Relaxed structures: Ca2AgCu3P4

The amount of Sb in Ca2AgCu3P4 was varied, by putting it in place of one P atom (site 3 of 3) in cells of 20 and 10 atoms. In each cell the atoms and the lattice relaxed.

Ca2AgCu3P4 (P-4m2), relaxed in PBEsol (VASP):
{"group": "P-4m2", "cell": {"a": 4.036, "c": 9.919}, "sites": [["Ag", "1b", 0.5, 0.5, 0], ["Ca", "2g", 0, 0.5, 0.2531], ["Cu", "1a", 0, 0, 0], ["Cu", "2g", 0, 0.5, 0.6244], ["P", "1c", 0.5, 0.5, 0.5], ["P", "1d", 0, 0, 0.5], ["P", "2g", 0, 0.5, 0.8531]]}

Ca2AgCu3P4 (P-4m2), relaxed in PBEsol+D3(BJ) (GPAW):
{"group": "P-4m2", "cell": {"a": 3.98, "c": 9.828}, "sites": [["Ag", "1b", 0.5, 0.5, 0], ["Ca", "2g", 0, 0.5, 0.2533], ["Cu", "1a", 0, 0, 0], ["Cu", "2g", 0, 0.5, 0.6255], ["P", "1c", 0.5, 0.5, 0.5], ["P", "1d", 0, 0, 0.5], ["P", "2g", 0, 0.5, 0.8528]]}

Sb substituting for P (site 3 of 3) in Ca2AgCu3P4 (P-4m2), 12.5% Sb, relaxed in r2SCAN (VASP):
20
Lattice="-4.1644 4.1958 0 -4.1644 -4.1958 0 4.1644 0 9.9493" pbc="T T T"
Cu -4.164 -4.089 0.136
Ag -6.077 -2.098 0.095
Ag -2.252 -2.098 0.095
Cu -4.164 -0.107 0.136
P -6.247 0 1.493
P -2.082 0 1.493
Ca -4.164 2.098 2.537
Ca -4.164 -2.098 2.657
Cu -6.247 0 3.786
Cu -2.082 0 3.786
P -2.055 -2.098 4.929
P -4.164 0.026 4.941
P 0 -0.026 4.941
P -2.109 2.098 4.929
Cu 0 2.098 5.976
Cu 0 -2.098 6.143
Ca -2.082 0 7.28
Ca 2.082 0 7.28
P 0 -2.098 8.436
Sb 0 2.098 8.526

Sb substituting for P (site 3 of 3) in Ca2AgCu3P4 (P-4m2), 12.5% Sb, relaxed in PBEsol (VASP):
20
Lattice="-4.1266 4.1486 0 -4.1266 -4.1486 0 4.1266 0 9.8752" pbc="T T T"
Cu -4.127 -4.033 0.125
Ag -6.033 -2.074 0.099
Ag -2.22 -2.074 0.099
Cu -4.127 -0.115 0.125
P -6.19 0 1.469
P -2.063 0 1.469
Ca -4.127 2.074 2.514
Ca -4.127 -2.074 2.632
Cu -6.19 0 3.742
Cu -2.063 0 3.742
P -2.033 -2.074 4.894
P -4.127 0.029 4.904
P 0 -0.029 4.904
P -2.094 2.074 4.894
Cu 0 2.074 5.944
Cu 0 -2.074 6.119
Ca -2.063 0 7.232
Ca 2.063 0 7.232
P 0 -2.074 8.394
Sb 0 2.074 8.465

Sb substituting for P (site 3 of 3) in Ca2AgCu3P4 (P-4m2), 25% Sb, relaxed in r2SCAN (VASP):
10
Lattice="4.1733 0 0 0 4.222 0 0 0 10.2559" pbc="T T T"
Ag 2.087 2.111 0.227
Cu 0 0 0.302
P 2.087 0 1.6
Ca 0 2.111 2.712
Cu 2.087 0 3.899
P 0 0 5.047
P 2.087 2.111 5.035
Cu 0 2.111 6.141
Ca 2.087 0 7.335
Sb 0 2.111 8.727

Sb substituting for P (site 3 of 3) in Ca2AgCu3P4 (P-4m2), 25% Sb, relaxed in PBEsol (VASP):
10
Lattice="4.1321 0 0 0 4.1698 0 0 0 10.1904" pbc="T T T"
Ag 2.066 2.085 0.23
Cu 0 0 0.301
P 2.066 0 1.58
Ca 0 2.085 2.688
Cu 2.066 0 3.858
P 0 0 5.013
P 2.066 2.085 5.003
Cu 0 2.085 6.122
Ca 2.066 0 7.288
Sb 0 2.085 8.679

Sb substituting for P (site 3 of 3) in Ca2AgCu3P4 (P-4m2), 25% Sb, relaxed in PBEsol+D3(BJ) (GPAW):
10
Lattice="4.0669 0 0 0 4.0968 0 0 0 10.1092" pbc="T T T"
Ag 2.033 2.048 0.217
Cu 0 0 0.273
P 2.033 0 1.57
Ca 0 2.048 2.657
Cu 2.033 0 3.811
P 0 0 4.977
P 2.033 2.048 4.967
Cu 0 2.048 6.104
Ca 2.033 0 7.257
Sb 0 2.048 8.603
